Relaxed structures: In2Ga2NAs3

In In2Ga2NAs3, every Ga atom was replaced by B or Al. Each began in the structure of In2Ga2NAs3, and the atoms and the lattice relaxed within its symmetry.

In2Ga2NAs3 (P3m1), unstable to distortion according to a learned potential, relaxed in PBEsol (VASP):
{"group": "P3m1", "cell": {"a": 3.953, "c": 13.237}, "sites": [["As", "1a", 0, 0, 0.4439], ["As", "1c", "2/3", "1/3", 0.1611], ["As", "1c", "2/3", "1/3", 0.692], ["Ga", "1c", "2/3", "1/3", 0.5081], ["Ga", "1c", "2/3", "1/3", 0.975], ["In", "1a", 0, 0, 0.2455], ["In", "1a", 0, 0, 0.78], ["N", "1a", 0, 0, 0.9423]]}

In2Al2NAs3 (P3m1), unstable to distortion according to a learned potential, relaxed in r2SCAN (VASP):
{"group": "P3m1", "cell": {"a": 3.944, "c": 13.187}, "sites": [["Al", "1c", "2/3", "1/3", 0.5077], ["Al", "1c", "2/3", "1/3", 0.9755], ["As", "1a", 0, 0, 0.4439], ["As", "1c", "2/3", "1/3", 0.1599], ["As", "1c", "2/3", "1/3", 0.6925], ["In", "1a", 0, 0, 0.2448], ["In", "1a", 0, 0, 0.7794], ["N", "1a", 0, 0, 0.9443]]}

In2Al2NAs3 (P3m1), unstable to distortion according to a learned potential, relaxed in PBEsol (VASP):
{"group": "P3m1", "cell": {"a": 3.93, "c": 13.193}, "sites": [["Al", "1c", "2/3", "1/3", 0.508], ["Al", "1c", "2/3", "1/3", 0.9735], ["As", "1a", 0, 0, 0.4433], ["As", "1c", "2/3", "1/3", 0.1592], ["As", "1c", "2/3", "1/3", 0.6932], ["In", "1a", 0, 0, 0.245], ["In", "1a", 0, 0, 0.7808], ["N", "1a", 0, 0, 0.945]]}

In2Al2NAs3 (P3m1), held on the lattice of In2Ga2NAs3, relaxed in r2SCAN (VASP):
{"group": "P3m1", "cell": {"a": 3.974, "c": 13.224}, "sites": [["Al", "1c", "2/3", "1/3", 0.5076], ["Al", "1c", "2/3", "1/3", 0.9757], ["As", "1a", 0, 0, 0.4442], ["As", "1c", "2/3", "1/3", 0.1605], ["As", "1c", "2/3", "1/3", 0.6929], ["In", "1a", 0, 0, 0.2444], ["In", "1a", 0, 0, 0.779], ["N", "1a", 0, 0, 0.9439]]}

In2Al2NAs3 (P3m1), held on the lattice of In2Ga2NAs3, relaxed in PBEsol (VASP):
{"group": "P3m1", "cell": {"a": 3.953, "c": 13.237}, "sites": [["Al", "1c", "2/3", "1/3", 0.508], ["Al", "1c", "2/3", "1/3", 0.9737], ["As", "1a", 0, 0, 0.4435], ["As", "1c", "2/3", "1/3", 0.1596], ["As", "1c", "2/3", "1/3", 0.6934], ["In", "1a", 0, 0, 0.2447], ["In", "1a", 0, 0, 0.7805], ["N", "1a", 0, 0, 0.9445]]}
